Relaxed structures: Hf2CuZn6

Films of Hf2CuZn6 were cut with (0001) or (10-10) faces. Each has the bulk's composition, and bare surfaces. Indices refer to the conventional cell of the ordered crystal (P-3m1). The in-plane lattice was held at the bulk's, and all atoms relaxed.

The (0001) surface of Hf2CuZn6 (P-3m1), 11.1 Å film, relaxed in r2SCAN:
18
Lattice="5.3517 0 0 -2.6759 4.6347 0 0 0 22.1665" pbc="T T F"
Zn 1.371 0.792 6.426
Zn 3.98 0.792 6.426
Zn 2.676 3.051 6.426
Hf 0 3.09 7.658
Cu 0 0 8.28
Hf 2.676 1.545 8.922
Zn 0 1.619 10.105
Zn -1.273 3.825 10.105
Zn 1.273 3.825 10.105
Zn 1.402 0.81 12.062
Zn 3.949 0.81 12.062
Zn 2.676 3.015 12.062
Hf 0 3.09 13.245
Cu 0 0 13.886
Hf 2.676 1.545 14.509
Zn 0 1.583 15.741
Zn -1.305 3.843 15.741
Zn 1.305 3.843 15.741

The (0001) surface of Hf2CuZn6 (P-3m1), 11.1 Å film, relaxed in PBEsol:
18
Lattice="5.3183 0 0 -2.6591 4.6058 0 0 0 22.1665" pbc="T T F"
Zn 1.361 0.786 6.435
Zn 3.957 0.786 6.435
Zn 2.659 3.034 6.435
Hf 0 3.071 7.672
Cu 0 0 8.293
Hf 2.659 1.535 8.927
Zn 0 1.61 10.109
Zn -1.265 3.801 10.109
Zn 1.265 3.801 10.109
Zn 1.395 0.805 12.057
Zn 3.924 0.805 12.057
Zn 2.659 2.995 12.057
Hf 0 3.071 13.24
Cu 0 0 13.874
Hf 2.659 1.535 14.495
Zn 0 1.571 15.732
Zn -1.298 3.82 15.732
Zn 1.298 3.82 15.732

The (10-10) surface of Hf2CuZn6 (P-3m1), 9.2 Å film, relaxed in r2SCAN:
18
Lattice="5.3517 0 0 0 5.5781 0 0 0 20.8307" pbc="T T F"
Zn 2.676 2.136 6.463
Hf 0 1.193 6.947
Zn 1.242 4.01 7.095
Zn 4.11 4.01 7.095
Cu 2.676 0.32 7.985
Zn 1.286 2.05 9.222
Zn 4.066 2.05 9.222
Zn 2.676 4.07 9.486
Hf 0 5.009 9.459
Zn 0 1.508 11.345
Hf 2.676 0.57 11.372
Zn 1.39 3.528 11.609
Zn 3.962 3.528 11.609
Cu 0 5.258 12.846
Zn 1.434 1.568 13.736
Zn 3.918 1.568 13.736
Hf 2.676 4.385 13.884
Zn 0 3.442 14.368

The (10-10) surface of Hf2CuZn6 (P-3m1), 9.2 Å film, relaxed in PBEsol:
18
Lattice="5.3183 0 0 0 5.5514 0 0 0 20.8307" pbc="T T F"
Zn 2.659 2.092 6.469
Hf 0 1.135 6.973
Zn 1.238 3.962 7.125
Zn 4.081 3.962 7.125
Cu 2.659 0.296 8
Zn 1.285 2.03 9.213
Zn 4.033 2.03 9.213
Zn 2.659 4.042 9.513
Hf 0 4.975 9.467
Zn 0 1.509 11.318
Hf 2.659 0.576 11.364
Zn 1.374 3.521 11.618
Zn 3.944 3.521 11.618
Cu 0 5.256 12.831
Zn 1.422 1.589 13.705
Zn 3.897 1.589 13.705
Hf 2.659 4.416 13.858
Zn 0 3.459 14.361
